Crystal record: MgThBr6 (P-31m)

This crystal was modelled from MgThI6 (P-31m) by replacing I by Br.

The geometry is from r2SCAN+D3(BJ) (our DFT code, 500 eV cutoff) under symmetry constraints. Values from the hybrid HSE06+D3(BJ) (our DFT code) and rVV10 (our DFT code) follow a separate relaxation.

Computing times, on virtual CPUs of a shared AMD EPYC server
Method | k-points | One run
r2SCAN+D3(BJ) (our DFT code) | 4×4×4 | 27 s on 1 CPU
rVV10 (our DFT code) | 4×4×4 | 17 s on 1 CPU
r2SCAN+rVV10 (VASP) | 4×4×4 | not given
DD-r2SCANH (VASP) | 3×3×2 | not given
HSE06+D3(BJ) (our DFT code) | 3×3×3 | 49 s on 1 CPU
One run is the wall time to compute the 8-atom cell from scratch, at fixed geometry with those k-points, plus any analysis of its bands, orbitals and charges, which differs between methods. One run of DD-r2SCANH (VASP) leaves out the run for its permittivity. Semilocal runs correct the energies, forces and stresses of HSE06+D3(BJ) (our DFT code) for a coarse k-mesh, and a single run's time leaves them out.

Spin-orbit coupling is left out of the properties listed below, though the crystal holds Th. The formation energy's elemental references include the Br2 molecule. HSE06+D3(BJ) (our DFT code): In tests on layered crystals, this functional made a layer's own lattice about 1% too small, and put the layers about 3% too close. The HSE06+D3(BJ) k-mesh is coarse, which can put its gap about 0.05 eV off.

The crystal is trigonal (P-31m). Its primitive cell in extended XYZ format, in Å:
8
Lattice="6.7497 0 0 -3.3749 5.8454 0 0 0 6.9978" pbc="T T T"
Mg 0 0 0
Br 2.15 0 1.631
Br 4.6 0 5.367
Br -1.075 1.862 1.631
Br -2.3 3.983 5.367
Br 2.3 3.983 1.631
Br 1.075 1.862 5.367
Th 0 0 3.499

At 0 K, r2SCAN+D3(BJ) finds no imaginary vibration at the zone centre, though the machine-learned potential SevenNet-l3i5+D3(BJ) finds almost no stiffness against one strain.

Property | Method and value
Band gap (eV) | r2SCAN+D3(BJ) gives 3.95, HSE06+D3(BJ) gives 4.59, rVV10 gives 3.31
Formation energy (eV/atom) | r2SCAN+D3(BJ) gives −2.008, rVV10 gives −1.871
Volume per atom (Å³) | r2SCAN+D3(BJ) gives 34.51, HSE06+D3(BJ) gives 32.80, rVV10 gives 33.96
Bulk modulus (GPa) | HSE06+D3(BJ) gives 14, rVV10 gives 14
Harmonic-mean electron mass (m_e) | HSE06+D3(BJ) gives 1.105, rVV10 gives 3.883

In r2SCAN+D3(BJ) the gap is indirect; the valence edge is mainly Br p; the conduction edge is mainly Th f. BEEF-vdW in the program VASP disagrees on the volume per atom, giving 38.58 Å³. The hybrid DD-r2SCANH in the program VASP disagrees on the band gap, giving 6.10 eV.